Relaxed structures: Ir2CuAl4

Shear strain was applied to Ir2CuAl4 between [1-100] and [11-20]. The strain is the decrease of the right angle between them, in hundredths of a radian. Indices refer to the conventional cell of the ordered crystal (R-3m). Only the atoms relaxed in the strained cells.

Ir2CuAl4 (R-3m), relaxed in HISS (our DFT code):
{"group": "R-3m", "cell": {"a": 4.205, "c": 19.796}, "sites": [["Al", "6c", 0, 0, 0.1311], ["Al", "6c", 0, 0, 0.3898], ["Cu", "3a", 0, 0, 0], ["Ir", "6c", 0, 0, 0.2568]]}

Ir2CuAl4 (R-3m), relaxed in HSE06 (our DFT code):
{"group": "R-3m", "cell": {"a": 4.217, "c": 19.885}, "sites": [["Al", "6c", 0, 0, 0.131], ["Al", "6c", 0, 0, 0.3892], ["Cu", "3a", 0, 0, 0], ["Ir", "6c", 0, 0, 0.2565]]}

Ir2CuAl4 (R-3m), relaxed in vdW-DF-C09 (SIESTA):
{"group": "R-3m", "cell": {"a": 4.234, "c": 20.049}, "sites": [["Al", "6c", 0, 0, 0.1306], ["Al", "6c", 0, 0, 0.3875], ["Cu", "3a", 0, 0, 0], ["Ir", "6c", 0, 0, 0.2563]]}

Ir2CuAl4 (R-3m), +0.75% shear strain between [1-100] and [11-20], relaxed in r2SCAN (our DFT code):
{"group": "P-1", "cell": {"a": 4.199, "b": 4.212, "c": 7.083, "alpha": 72.78, "beta": 72.8, "gamma": 60.32}, "sites": [["Al", "2i", 0.1305, 0.1314, 0.6085], ["Al", "2i", 0.3871, 0.3868, 0.8386], ["Cu", "1a", 0, 0, 0], ["Ir", "2i", 0.2559, 0.255, 0.2324]]}

Ir2CuAl4 (R-3m), +0.75% shear strain between [1-100] and [11-20], relaxed in PBEsol (our DFT code):
{"group": "P-1", "cell": {"a": 4.194, "b": 4.207, "c": 7.074, "alpha": 72.78, "beta": 72.8, "gamma": 60.32}, "sites": [["Al", "2i", 0.1305, 0.1315, 0.6086], ["Al", "2i", 0.3871, 0.387, 0.8386], ["Cu", "1a", 0, 0, 0], ["Ir", "2i", 0.2561, 0.255, 0.2319]]}

Ir2CuAl4 (R-3m), +0.75% shear strain between [1-100] and [11-20], relaxed in HISS (our DFT code):
{"group": "P-1", "cell": {"a": 4.192, "b": 4.206, "c": 7.029, "alpha": 72.67, "beta": 72.69, "gamma": 60.32}, "sites": [["Al", "2i", 0.1312, 0.1316, 0.6065], ["Al", "2i", 0.3898, 0.3893, 0.8305], ["Cu", "1a", 0, 0, 0], ["Ir", "2i", 0.2569, 0.2564, 0.2294]]}

Ir2CuAl4 (R-3m), +0.75% shear strain between [1-100] and [11-20], relaxed in HSE06 (our DFT code):
{"group": "P-1", "cell": {"a": 4.204, "b": 4.217, "c": 7.059, "alpha": 72.7, "beta": 72.72, "gamma": 60.32}, "sites": [["Al", "2i", 0.131, 0.1317, 0.607], ["Al", "2i", 0.3892, 0.3888, 0.8323], ["Cu", "1a", 0, 0, 0], ["Ir", "2i", 0.2566, 0.2558, 0.2304]]}

Ir2CuAl4 (R-3m), +1.5% shear strain between [1-100] and [11-20], relaxed in r2SCAN (our DFT code):
{"group": "P-1", "cell": {"a": 4.185, "b": 4.212, "c": 7.08, "alpha": 72.85, "beta": 72.89, "gamma": 60.65}, "sites": [["Al", "2i", 0.1305, 0.1323, 0.6085], ["Al", "2i", 0.3871, 0.3866, 0.8386], ["Cu", "1a", 0, 0, 0], ["Ir", "2i", 0.2559, 0.2542, 0.2324]]}

Ir2CuAl4 (R-3m), +1.5% shear strain between [1-100] and [11-20], relaxed in PBEsol (our DFT code):
{"group": "P-1", "cell": {"a": 4.18, "b": 4.208, "c": 7.071, "alpha": 72.85, "beta": 72.89, "gamma": 60.65}, "sites": [["Al", "2i", 0.1305, 0.1326, 0.6086], ["Al", "2i", 0.3871, 0.3869, 0.8386], ["Cu", "1a", 0, 0, 0], ["Ir", "2i", 0.2561, 0.2539, 0.2319]]}

Ir2CuAl4 (R-3m), +1.5% shear strain between [1-100] and [11-20], relaxed in HISS (our DFT code):
{"group": "P-1", "cell": {"a": 4.178, "b": 4.206, "c": 7.026, "alpha": 72.74, "beta": 72.78, "gamma": 60.65}, "sites": [["Al", "2i", 0.1312, 0.1321, 0.6065], ["Al", "2i", 0.3898, 0.3887, 0.8306], ["Cu", "1a", 0, 0, 0], ["Ir", "2i", 0.2569, 0.2559, 0.2295]]}

Ir2CuAl4 (R-3m), +1.5% shear strain between [1-100] and [11-20], relaxed in HSE06 (our DFT code):
{"group": "P-1", "cell": {"a": 4.19, "b": 4.218, "c": 7.056, "alpha": 72.77, "beta": 72.81, "gamma": 60.65}, "sites": [["Al", "2i", 0.131, 0.1323, 0.607], ["Al", "2i", 0.3892, 0.3884, 0.8324], ["Cu", "1a", 0, 0, 0], ["Ir", "2i", 0.2566, 0.2552, 0.2304]]}

Ir2CuAl4 (R-3m), +2.25% shear strain between [1-100] and [11-20], relaxed in r2SCAN (our DFT code):
{"group": "P-1", "cell": {"a": 4.171, "b": 4.213, "c": 7.078, "alpha": 72.92, "beta": 72.98, "gamma": 60.97}, "sites": [["Al", "2i", 0.1305, 0.1333, 0.6085], ["Al", "2i", 0.387, 0.3863, 0.8387], ["Cu", "1a", 0, 0, 0], ["Ir", "2i", 0.256, 0.2533, 0.2324]]}

Ir2CuAl4 (R-3m), +2.25% shear strain between [1-100] and [11-20], relaxed in PBEsol (our DFT code):
{"group": "P-1", "cell": {"a": 4.167, "b": 4.208, "c": 7.068, "alpha": 72.92, "beta": 72.98, "gamma": 60.97}, "sites": [["Al", "2i", 0.1305, 0.1336, 0.6085], ["Al", "2i", 0.387, 0.3868, 0.8387], ["Cu", "1a", 0, 0, 0], ["Ir", "2i", 0.2562, 0.2528, 0.2319]]}

Ir2CuAl4 (R-3m), +2.25% shear strain between [1-100] and [11-20], relaxed in HISS (our DFT code):
{"group": "P-1", "cell": {"a": 4.165, "b": 4.206, "c": 7.023, "alpha": 72.81, "beta": 72.87, "gamma": 60.97}, "sites": [["Al", "2i", 0.1312, 0.1327, 0.6065], ["Al", "2i", 0.3899, 0.3881, 0.8306], ["Cu", "1a", 0, 0, 0], ["Ir", "2i", 0.2569, 0.2554, 0.2295]]}

Ir2CuAl4 (R-3m), +2.25% shear strain between [1-100] and [11-20], relaxed in HSE06 (our DFT code):
{"group": "P-1", "cell": {"a": 4.176, "b": 4.218, "c": 7.053, "alpha": 72.84, "beta": 72.9, "gamma": 60.97}, "sites": [["Al", "2i", 0.131, 0.133, 0.6069], ["Al", "2i", 0.3892, 0.388, 0.8324], ["Cu", "1a", 0, 0, 0], ["Ir", "2i", 0.2566, 0.2545, 0.2304]]}

Ir2CuAl4 (R-3m), +2.25% shear strain between [1-100] and [11-20], relaxed in vdW-DF-C09 (SIESTA):
{"group": "P-1", "cell": {"a": 4.193, "b": 4.235, "c": 7.108, "alpha": 72.9, "beta": 72.96, "gamma": 60.97}, "sites": [["Al", "2i", 0.1304, 0.1343, 0.6083], ["Al", "2i", 0.3871, 0.3878, 0.8377], ["Cu", "1a", 0, 0, 0], ["Ir", "2i", 0.2566, 0.2524, 0.2312]]}
